Relaxed structures: CdZnSe2

A uniaxial stress strained CdZnSe2 along [1-100]. Positive strain is tensile. The atoms and the rest of the lattice relaxed, so that the only stress is the imposed one.

CdZnSe2 (P3m1), -1% uniaxial strain along [1-100], relaxed in PBEsol (VASP):
{"group": "Cm", "cell": {"a": 7.079, "b": 4.148, "c": 6.851, "beta": 90.0}, "sites": [["Cd", "2a", 0.1671, 0.5, 0.0073], ["Se", "2a", 0.0028, 0, 0.855], ["Se", "2a", 0.1643, 0.5, 0.3905], ["Zn", "2a", 0.4991, 0.5, 0.499]]}

CdZnSe2 (P3m1), -2% uniaxial strain along [1-100], relaxed in PBEsol (VASP):
{"group": "Cm", "cell": {"a": 7.008, "b": 4.168, "c": 6.863, "beta": 90.0}, "sites": [["Cd", "2a", 0.1675, 0.5, 0.9921], ["Se", "2a", 0.0058, 0, 0.1456], ["Se", "2a", 0.1618, 0.5, 0.6099], ["Zn", "2a", 0.4983, 0.5, 0.5007]]}

CdZnSe2 (P3m1), -3% uniaxial strain along [1-100], relaxed in PBEsol (VASP):
{"group": "Cm", "cell": {"a": 6.936, "b": 4.189, "c": 6.874, "beta": 90.02}, "sites": [["Cd", "2a", 0.1681, 0.5, 0.9916], ["Se", "2a", 0.0091, 0, 0.1461], ["Se", "2a", 0.159, 0.5, 0.6102], ["Zn", "2a", 0.4972, 0.5, 0.5003]]}

CdZnSe2 (P3m1), -3% uniaxial strain along [1-100], other dimensions held, relaxed in PBEsol (VASP):
{"group": "Cm", "cell": {"a": 6.936, "b": 4.128, "c": 6.838, "beta": 90.0}, "sites": [["Cd", "2a", 0.168, 0.5, 0.0093], ["Se", "2a", 0.0065, 0, 0.8533], ["Se", "2a", 0.161, 0.5, 0.3899], ["Zn", "2a", 0.4978, 0.5, 0.4993]]}
